Tetragonal CsKCaH4 from first principles

The starting structure is a calculated one from the Alexandria database (agm005057853).

How was it computed?
Structure relaxed by PBEsol in the program VASP. Also run on that structure: the hybrid HSE06 (our DFT code). Relaxed separately: the machine-learned potential PET-OMAD-S+D3(BJ).

Computing times, on virtual CPUs of a shared AMD EPYC server
Method | k-points | One run
PBEsol (VASP) | 6×6×6 | not given
r2SCAN (our DFT code) | 6×6×6 | 14 s on 1 CPU
mTASK (VASP) | 6×6×6 | not given
ωB97X (VASP) | 3×3×3 | not given
HSE06 (our DFT code) | 3×3×3 | 21 s on 1 CPU
RPA@r2SCAN (VASP) | n/a | not given
PET-OMAD-S+D3(BJ) | n/a | under 1 s on 1 CPU
One run is the wall time to compute the 7-atom cell from scratch, at fixed geometry with those k-points, plus any analysis of its bands, orbitals and charges, which differs between methods. The RPA's time for a cell covers about twenty starts of its program, on the primitive cell and several k-meshes, which count as one run.

What does the calculation predict?
Property | Method and value
Band gap (eV) | PBEsol gives 2.92, HSE06 gives 4.21
Formation energy (eV/atom) | PBEsol gives −0.352, PET-OMAD-S+D3(BJ) gives −0.415
Volume per atom (Å³) | PBEsol gives 20.82, PET-OMAD-S+D3(BJ) gives 19.60
Mean static permittivity | PBEsol gives 14.4
Bulk modulus (GPa) | PBEsol gives 18, PET-OMAD-S+D3(BJ) gives 19
Harmonic-mean electron mass (m_e) | PBEsol gives 0.741

In PBEsol the gap is direct; the valence edge is mainly H s. ωB97X typically makes a semiconductor's gap 4.2 eV too wide. The hybrid ωB97X in the program VASP disagrees on the band gap, giving 9.05 eV. mTASK in the program VASP disagrees on the band gap, giving 6.99 eV. The cohesive energies that follow leave out zero-point motion and spin-orbit coupling. Auxiliary-field quantum Monte Carlo (AFQMC, in our DFT code with VASP) gives a cohesive energy of 2.25 ± 0.05 eV/atom at the PBEsol geometry, while PBEsol gives 2.22, r2SCAN gives 2.27, Hartree-Fock gives 1.62 and the RPA on Hartree-Fock's orbitals gives 2.14.

What is known of its stability?
At 0 K, PBEsol finds no imaginary vibration at the zone centre. The RPA's numerical error is about 5 meV per atom in a crystal with a clear gap and 15 in one without, or at times three times that, so it doesn't resolve smaller differences. In RPA@r2SCAN (VASP), at the PBEsol geometry and so with some strain energy, this crystal's formation energy from the elements is −0.429 eV/atom.

Where are the atoms?
data_CsKCaH4
_symmetry_space_group_name_H-M 'I4mm'
_symmetry_Int_Tables_number 107
_cell_length_a 4.453
_cell_length_b 4.453
_cell_length_c 14.699
_cell_angle_alpha 90
_cell_angle_beta 90
_cell_angle_gamma 90
loop_
_atom_site_label
_atom_site_fract_x
_atom_site_fract_y
_atom_site_fract_z
H1 0 0 0.506
H2 0 0 0.1955
H3 0 0.5 0.3423
K1 0 0 0.7059
Ca1 0 0 0.3483
Cs1 0 0 0.9988